Orthorhombic W3Cr2Si3 from first principles

The starting structure is that of Hf3Co2Si3 (Cmcm), with Co replaced by Cr, and Hf replaced by W.

VASP relaxed the atoms and the lattice in PBE, with PBE PAW potentials (Si, Cr_pv, W_sv), a 520 eV cutoff, Gaussian smearing of 0.1 eV and 9×9×2 k-points along the computed cell's own vectors. The spins are collinear and spin–orbit coupling is left out, so no moment has an orbital part. An atom's moment is the part within a sphere round it, so the atoms' moments needn't add up to the cell's.

Computing times, on virtual CPUs of a shared Intel Xeon server
Method | k-points | Work | Runs | Total CPU time
PBE (VASP) | 9×9×2 | 1 cell of 16 atoms, relaxed | 5 | 3.6 h
A total includes any relaxation, mostly from another method's geometry, and further runs for band edges, spin states, other properties or references, whose cells and meshes can differ.

The atoms moved far, or the cell changed much in shape, as it relaxed. So its bonds may not be those of the starting structure. The PBE formation energy is against the pure elements, each relaxed by the same method, and has no fitted corrections. In a test on known compounds, such values lay typically 0.05 eV per atom from measured enthalpies, and over 0.18 in one case of ten. It doesn't show whether the crystal is stable against other compounds.

The crystal is orthorhombic (Cmcm). Its 16-atom cell in fractional coordinates:
a, b, c = 5.729, 5.729, 12.359 Å; α, β, γ = 90°, 90°, 147.22°
Si 0.5978 0.4022 0.4646
Si 0.4022 0.5978 0.5354
Si 0.5978 0.4022 0.0354
Si 0.4022 0.5978 0.9646
Si 0.3339 0.6661 0.25
Si 0.6661 0.3339 0.75
Cr 0.7696 0.2304 0.9135
Cr 0.2304 0.7696 0.0865
Cr 0.7696 0.2304 0.5865
Cr 0.2304 0.7696 0.4135
W 0.9516 0.0484 0.3743
W 0.0484 0.9516 0.6257
W 0.9516 0.0484 0.1257
W 0.0484 0.9516 0.8743
W 0.6291 0.3709 0.25
W 0.3709 0.6291 0.75

Spin moments in μB, in the same order of atoms:
PBE: 0.00 0.00 0.00 0.00 0.00 0.00 0.00 0.00 0.00 0.00 0.00 0.00 0.00 0.00 0.00 0.00

Property | Method and value
Net spin moment of the 16-atom cell | PBE gives 0.00 μB
Formation energy | PBE gives −0.007 eV/atom
Volume | PBE gives 13.72 Å³ per atom

In PBE the state given has no atom with a moment of 0.1 μB or more, and no gap or one of under 0.1 eV. Its spins started with sizes of 3 μB on Cr. The crystal was first relaxed from a start with parallel spins, and two other patterns of signs were then tried at that geometry. Both ended with much the same moments as the first. An order that wasn't tried may lie lower. The relaxation kept the symmetry of the atoms and their starting spins. Any distortions of under 0.02 Å were then averaged out.